Ba2Pd2SeS3 (Pm)

This crystal was derived from BaPdS2 (Cmcm) by replacing 25% of the S by Se in an ordered pattern.

The geometry is from r2SCAN (VASP, 520 eV cutoff) under symmetry constraints. Single-point runs followed with G0W0@r2SCAN (VASP). Values from PBEsol (VASP) follow a separate relaxation.

Computing times, on virtual CPUs of a shared Intel Xeon server
Method | k-points | One run
r2SCAN (VASP) | 4×4×4 | 4.2 min on 2 CPUs
PBEsol (VASP) | 4×4×4 | 3 min on 1 CPU
HSE06 (VASP) | 2×2×3 | 4.4 min on 4 CPUs
ωB97X (VASP) | 2×2×3 | 4.1 min on 4 CPUs
G0W0@r2SCAN (VASP) | 3×3×3 | 12 min on 16 CPUs
evGW0@PBEsol (VASP) | 2×2×2 | 15 min on 16 CPUs
One run is the wall time to compute the 8-atom cell from scratch, at fixed geometry with those k-points, plus any analysis of its bands, orbitals and charges, which differs between methods.

The G0W0@r2SCAN gap is rough, as its basis and k-mesh aren't fully converged. The formation energy's elemental references include the S8 molecule.

The crystal is monoclinic, Pm (No. 6), with a = 6.372 Å, b = 5.693 Å, c = 6.456 Å, β = 114.9°. Its sites are Se 1b (0.653, 1/2, 0.858); S 1a (0.335, 0, 0.140), 1a (0.861, 0, 0.676), 1b (0.142, 1/2, 0.323); Pd 2c (0.007, 0.249, 0.002); Ba 1b (0.654, 1/2, 0.354), 1a (0.341, 0, 0.644).

Property | r2SCAN | G0W0@r2SCAN | PBEsol
Band gap (eV) | 0.41 | 0.97 | 0.17
Formation energy (eV/atom) | −1.427 | n/a | −1.260
Volume per atom (Å³) | 26.56 | n/a | 25.38
Bulk modulus (GPa) | 43 | n/a | 44

In r2SCAN the gap is direct; the valence edge is mainly Pd d; the conduction edge is mainly Pd d and S p. The self-consistent evGW0@PBEsol in the program VASP gives a band gap of 0.92 eV. ωB97X typically makes a semiconductor's gap 4.2 eV too wide. The hybrid ωB97X in the program VASP disagrees on the band gap, giving 5.65 eV. The hybrid HSE06 in the program VASP disagrees on the band gap, giving 1.30 eV.

At 0 K, PBEsol finds no imaginary vibration at the zone centre. Its r2SCAN energy of mixing from BaPdS2 and BaPdSe2 in the Cmcm structure is +5 meV/atom.